Tb2Fe12P7 (P-6)

The starting structure is Materials Project mp-1191561.

VASP relaxed the atoms and the lattice in PBE, with PBE PAW potentials (P, Fe_pv, Tb_3), a 520 eV cutoff, Gaussian smearing of 0.1 eV and 4×4×7 k-points along the computed cell's own vectors. The spins are collinear and spin–orbit coupling is left out, so no moment has an orbital part. An atom's moment is the part within a sphere round it, so the atoms' moments needn't add up to the cell's. In a test, such moments on V to Ni lay typically 0.2 to 0.4 μB from measured ordered moments. In a test, a search of spin orders like the one below ended with antiparallel spins for three in four known antiferromagnets, and with parallel ones for seven in eight ferromagnets.

Computing times, on virtual CPUs of a shared Intel Xeon server
Method | k-points | Work | Runs | Total CPU time
PBE (VASP) | 4×4×7 | 1 cell of 21 atoms, relaxed | 4 | 15 h
A total includes any relaxation, mostly from another method's geometry, and further runs for band edges, spin states, other properties or references, whose cells and meshes can differ.

The 4f electrons of Tb are frozen in the core, as in Tb³⁺, so no computed moment includes theirs. By Hund's rules the free ion has 9 μB, from spin and orbit together, and a crystal's field can lower that. The PBE formation energy is against the pure elements, each relaxed by the same method, and has no fitted corrections. In a test on known compounds, such values lay typically 0.05 eV per atom from measured enthalpies, and over 0.18 in one case of ten. It doesn't show whether the crystal is stable against other compounds.

The crystal is hexagonal, P-6 (No. 174), with a = 8.958 Å, c = 3.647 Å. These and the sites are of the conventional cell, and the computed one has 21 atoms.

Element | Site | Position | Spin moment in PBE, without the 4f electrons of Tb (μB)
P | 3j | 0.0357, 0.2564, 0 | −0.02
P | 3k | 0.6225, 0.0671, 1/2 | −0.01
P | 1c | 1/3, 2/3, 0 | 0.00
Fe | 3j | 0.2781, 0.2407, 0 | 0.53
Fe | 3j | 0.0591, 0.5117, 0 | 0.48
Fe | 3k | 0.3814, 0.0985, 1/2 | 0.63
Fe | 3k | 0.2375, 0.4520, 1/2 | −1.39
Tb | 1e | 2/3, 1/3, 0 | −0.01
Tb | 1b | 0, 0, 1/2 | −0.02

Property | Method and value
Net spin moment of the 21-atom cell, without the 4f electrons of Tb | PBE gives 0.82 μB
Formation energy | PBE gives −0.727 eV/atom
Volume | PBE gives 12.07 Å³ per atom

In PBE the state given has antiparallel spins that don't cancel, and no gap or one of under 0.1 eV. Its spins started with sizes of 3 μB on Fe. The crystal was first relaxed from a start with parallel spins, and two other patterns of signs were then tried at that geometry. The first state is the one given. The nearest other had antiparallel spins that don't cancel, with a net moment of 0.57 μB for this cell, and lay 7 meV per atom of Fe above it. So small a difference leaves the true order open. The relaxation kept the symmetry of the atoms and their starting spins. Any distortions of under 0.02 Å were then averaged out.